Relaxed structures: MgHfNiZn

Films of MgHfNiZn with (110) faces were cut to different thicknesses. Each has the bulk's composition, and bare surfaces. The in-plane lattice was held at the bulk's, and all atoms relaxed.

MgHfNiZn (F-43m), relaxed in PBEsol:
{"group": "F-43m", "cell": {"a": 6.281}, "sites": [["Hf", "4b", 0, 0, 0.5], ["Mg", "4a", 0, 0, 0], ["Ni", "4c", 0.25, 0.25, 0.25], ["Zn", "4d", 0.25, 0.25, 0.75]]}

MgHfNiZn (F-43m), relaxed in r2SCAN+rVV10:
{"group": "F-43m", "cell": {"a": 6.289}, "sites": [["Hf", "4b", 0, 0, 0.5], ["Mg", "4a", 0, 0, 0], ["Ni", "4c", 0.25, 0.25, 0.25], ["Zn", "4d", 0.25, 0.25, 0.75]]}

The (110) surface of MgHfNiZn (F-43m), 4.4 Å film, relaxed in r2SCAN:
8
Lattice="6.3104 0 0 0 4.4622 0 0 0 15.2206" pbc="T T F"
Zn 1.231 0 6.029
Mg 3.221 2.231 6.08
Ni 5.074 0 6.604
Hf 6.25 2.231 7.082
Hf 3.095 0 8.138
Ni 1.918 2.231 8.617
Mg 0.066 0 9.141
Zn 4.386 2.231 9.191

The (110) surface of MgHfNiZn (F-43m), 4.4 Å film, relaxed in PBEsol:
8
Lattice="6.2807 0 0 0 4.4411 0 0 0 15.2206" pbc="T T F"
Zn 1.225 0 6.037
Mg 3.212 2.221 6.083
Ni 5.046 0 6.599
Hf 6.219 2.221 7.087
Hf 3.079 0 8.133
Ni 1.906 2.221 8.621
Mg 0.071 0 9.138
Zn 4.366 2.221 9.184

The (110) surface of MgHfNiZn (F-43m), 4.4 Å film, relaxed in r2SCAN+rVV10:
8
Lattice="6.2889 0 0 0 4.4469 0 0 0 15.2206" pbc="T T F"
Zn 1.228 0 6.025
Mg 3.209 2.223 6.068
Ni 5.055 0 6.596
Hf 6.23 2.223 7.088
Hf 3.086 0 8.132
Ni 1.911 2.223 8.625
Mg 0.065 0 9.152
Zn 4.372 2.223 9.195

The (110) surface of MgHfNiZn (F-43m), 6.7 Å film, relaxed in r2SCAN:
12
Lattice="6.3104 0 0 0 4.4622 0 0 0 17.4413" pbc="T T F"
Zn 1.598 0 6.271
Mg 3.202 2.231 6.337
Hf 0.025 2.231 6.69
Ni 4.772 0 6.807
Mg 0.033 0 8.721
Hf 3.04 0 8.721
Ni 1.576 2.231 8.721
Zn 4.555 2.231 8.721
Ni 4.772 0 10.635
Hf 0.025 2.231 10.751
Mg 3.202 2.231 11.104
Zn 1.598 0 11.171

The (110) surface of MgHfNiZn (F-43m), 6.7 Å film, relaxed in PBEsol:
12
Lattice="6.2807 0 0 0 4.4411 0 0 0 17.4413" pbc="T T F"
Zn 1.585 0 6.287
Mg 3.186 2.221 6.333
Hf 0.02 2.221 6.7
Ni 4.755 0 6.811
Mg 0.041 0 8.721
Hf 3.026 0 8.721
Ni 1.575 2.221 8.721
Zn 4.53 2.221 8.721
Ni 4.755 0 10.631
Hf 0.02 2.221 10.741
Mg 3.186 2.221 11.109
Zn 1.585 0 11.155

The (110) surface of MgHfNiZn (F-43m), 6.7 Å film, relaxed in r2SCAN+rVV10:
12
Lattice="6.2889 0 0 0 4.4469 0 0 0 17.4413" pbc="T T F"
Zn 1.594 0 6.287
Mg 3.193 2.223 6.335
Hf 0.022 2.223 6.683
Ni 4.754 0 6.805
Mg 0.03 0 8.721
Hf 3.03 0 8.721
Ni 1.567 2.223 8.721
Zn 4.546 2.223 8.721
Ni 4.754 0 10.636
Hf 0.022 2.223 10.758
Mg 3.193 2.223 11.107
Zn 1.594 0 11.155

The (110) surface of MgHfNiZn (F-43m), 8.9 Å film, relaxed in r2SCAN:
16
Lattice="6.3104 0 0 0 4.4622 0 0 0 19.6619" pbc="T T F"
Mg 3.202 2.231 6.343
Zn 1.494 0 6.478
Hf 6.279 2.231 6.487
Ni 4.833 0 6.777
Ni 1.585 2.231 8.518
Zn 4.709 2.231 8.626
Hf 3.127 0 8.681
Mg 0.012 0 8.81
Mg 3.167 2.231 10.852
Zn 1.554 0 11.036
Hf 6.283 2.231 10.981
Ni 4.741 0 11.144
Ni 1.678 2.231 12.885
Hf 3.123 0 13.174
Zn 4.65 2.231 13.184
Mg 0.047 0 13.319

The (110) surface of MgHfNiZn (F-43m), 8.9 Å film, relaxed in PBEsol:
16
Lattice="6.2807 0 0 0 4.4411 0 0 0 19.6619" pbc="T T F"
Mg 3.185 2.221 6.341
Zn 1.486 0 6.495
Hf 6.25 2.221 6.507
Ni 4.815 0 6.791
Ni 1.581 2.221 8.529
Zn 4.684 2.221 8.631
Hf 3.11 0 8.687
Mg 0.012 0 8.822
Mg 3.152 2.221 10.84
Zn 1.544 0 11.031
Hf 6.25 2.221 10.975
Ni 4.721 0 11.133
Ni 1.674 2.221 12.871
Hf 3.11 0 13.155
Zn 4.626 2.221 13.167
Mg 0.045 0 13.321

The (110) surface of MgHfNiZn (F-43m), 8.9 Å film, relaxed in r2SCAN+rVV10:
16
Lattice="6.2889 0 0 0 4.4469 0 0 0 19.6619" pbc="T T F"
Mg 3.19 2.223 6.34
Zn 1.496 0 6.495
Hf 6.256 2.223 6.489
Ni 4.811 0 6.786
Ni 1.578 2.223 8.521
Zn 4.694 2.223 8.623
Hf 3.118 0 8.695
Mg 0.013 0 8.812
Mg 3.157 2.223 10.85
Zn 1.549 0 11.039
Hf 6.263 2.223 10.967
Ni 4.722 0 11.14
Ni 1.666 2.223 12.876
Hf 3.112 0 13.173
Zn 4.641 2.223 13.167
Mg 0.046 0 13.322

The (110) surface of MgHfNiZn (F-43m), 11.1 Å film, relaxed in r2SCAN:
20
Lattice="6.3104 0 0 0 4.4622 0 0 0 21.8825" pbc="T T F"
Zn 1.509 0 6.416
Mg 3.206 2.231 6.373
Hf 6.287 2.231 6.543
Ni 4.831 0 6.753
Hf 3.128 0 8.646
Ni 1.544 2.231 8.618
Zn 4.708 2.231 8.711
Mg 0.01 0 8.777
Zn 1.634 0 10.941
Ni 4.704 0 10.941
Hf 0.011 2.231 10.941
Mg 3.157 2.231 10.941
Mg 0.01 0 13.106
Hf 3.128 0 13.236
Zn 4.708 2.231 13.172
Ni 1.544 2.231 13.264
Ni 4.831 0 15.13
Hf 6.287 2.231 15.34
Zn 1.509 0 15.467
Mg 3.206 2.231 15.509

The (110) surface of MgHfNiZn (F-43m), 11.1 Å film, relaxed in PBEsol:
20
Lattice="6.2807 0 0 0 4.4411 0 0 0 21.8825" pbc="T T F"
Zn 1.498 0 6.428
Mg 3.191 2.221 6.374
Hf 6.26 2.221 6.578
Ni 4.817 0 6.766
Hf 3.109 0 8.649
Ni 1.548 2.221 8.639
Zn 4.673 2.221 8.724
Mg 0.011 0 8.794
Zn 1.632 0 10.941
Ni 4.675 0 10.941
Hf 0.008 2.221 10.941
Mg 3.139 2.221 10.941
Mg 0.011 0 13.089
Hf 3.109 0 13.233
Ni 1.548 2.221 13.244
Zn 4.673 2.221 13.159
Ni 4.817 0 15.117
Hf 6.26 2.221 15.304
Zn 1.498 0 15.454
Mg 3.191 2.221 15.508

The (110) surface of MgHfNiZn (F-43m), 11.1 Å film, relaxed in r2SCAN+rVV10:
20
Lattice="6.2889 0 0 0 4.4469 0 0 0 21.8825" pbc="T T F"
Zn 1.507 0 6.436
Mg 3.195 2.223 6.375
Hf 6.263 2.223 6.547
Ni 4.811 0 6.763
Ni 1.54 2.223 8.625
Hf 3.118 0 8.658
Zn 4.693 2.223 8.714
Mg 0.01 0 8.782
Zn 1.625 0 10.941
Ni 4.689 0 10.941
Hf 0.01 2.223 10.941
Mg 3.147 2.223 10.941
Mg 0.01 0 13.101
Hf 3.118 0 13.225
Zn 4.693 2.223 13.169
Ni 1.54 2.223 13.258
Ni 4.811 0 15.12
Hf 6.263 2.223 15.335
Zn 1.507 0 15.447
Mg 3.195 2.223 15.508
